Relaxed structures: VSnSe2S2

A uniaxial stress strained VSnSe2S2 along [1-100]. Positive strain is tensile. Indices refer to the conventional cell of the ordered crystal (P3m1). The atoms and the rest of the lattice relaxed, so that the only stress is the imposed one.

VSnSe2S2 (P3m1), spin-polarized, unstable to distortion according to a learned potential, relaxed in PBE+D3(BJ) (GPAW):
{"group": "P3m1", "cell": {"a": 3.555, "c": 11.548}, "sites": [["S", "1b", "1/3", "2/3", 0.8571], ["S", "1c", "2/3", "1/3", 0.6222], ["Se", "1b", "1/3", "2/3", 0.3823], ["Se", "1c", "2/3", "1/3", 0.1345], ["Sn", "1a", 0, 0, 0.9885], ["V", "1a", 0, 0, 0.5153]]}

VSnSe2S2 (P3m1), -1.5% uniaxial strain along [1-100], spin-polarized, relaxed in PBE+D3(BJ) (GPAW):
{"group": "Cm", "cell": {"a": 6.066, "b": 3.573, "c": 11.61, "beta": 90.44}, "sites": [["S", "2a", 0.1668, 0.5, 0.6226], ["S", "2a", 0.3336, 0, 0.8569], ["Se", "2a", 0.1669, 0.5, 0.1341], ["Se", "2a", 0.3322, 0, 0.3826], ["Sn", "2a", 0.0006, 0, 0.9882], ["V", "2a", 0.5, 0.5, 0.5155]]}

VSnSe2S2 (P3m1), -3% uniaxial strain along [1-100], spin-polarized, relaxed in PBE+D3(BJ) (GPAW):
{"group": "Cm", "cell": {"a": 5.973, "b": 3.593, "c": 11.656, "beta": 90.95}, "sites": [["S", "2a", 0.1672, 0.5, 0.623], ["S", "2a", 0.3337, 0, 0.8566], ["Se", "2a", 0.1671, 0.5, 0.134], ["Se", "2a", 0.3308, 0, 0.3829], ["Sn", "2a", 0.0011, 0, 0.9878], ["V", "2a", 0.0001, 0, 0.5157]]}

VSnSe2S2 (P3m1), -4.5% uniaxial strain along [1-100], spin-polarized, relaxed in PBE+D3(BJ) (GPAW):
{"group": "Cm", "cell": {"a": 5.881, "b": 3.617, "c": 11.692, "beta": 91.92}, "sites": [["S", "2a", 0.1676, 0.5, 0.6234], ["S", "2a", 0.3339, 0, 0.8563], ["Se", "2a", 0.1705, 0.5, 0.134], ["Se", "2a", 0.3262, 0, 0.383], ["Sn", "2a", 0.0032, 0, 0.9874], ["V", "2a", 0.4985, 0.5, 0.5159]]}

VSnSe2S2 (P3m1), -4.5% uniaxial strain along [1-100], other dimensions held, spin-polarized, relaxed in PBE+D3(BJ) (GPAW):
{"group": "Cm", "cell": {"a": 5.881, "b": 3.555, "c": 11.548, "beta": 90.0}, "sites": [["S", "2a", 0.1633, 0.5, 0.6256], ["S", "2a", 0.3381, 0, 0.8542], ["Se", "2a", 0.1624, 0.5, 0.1363], ["Se", "2a", 0.3349, 0, 0.3808], ["Sn", "2a", 0.0012, 0, 0.9875], ["V", "2a", 0.0001, 0, 0.5156]]}
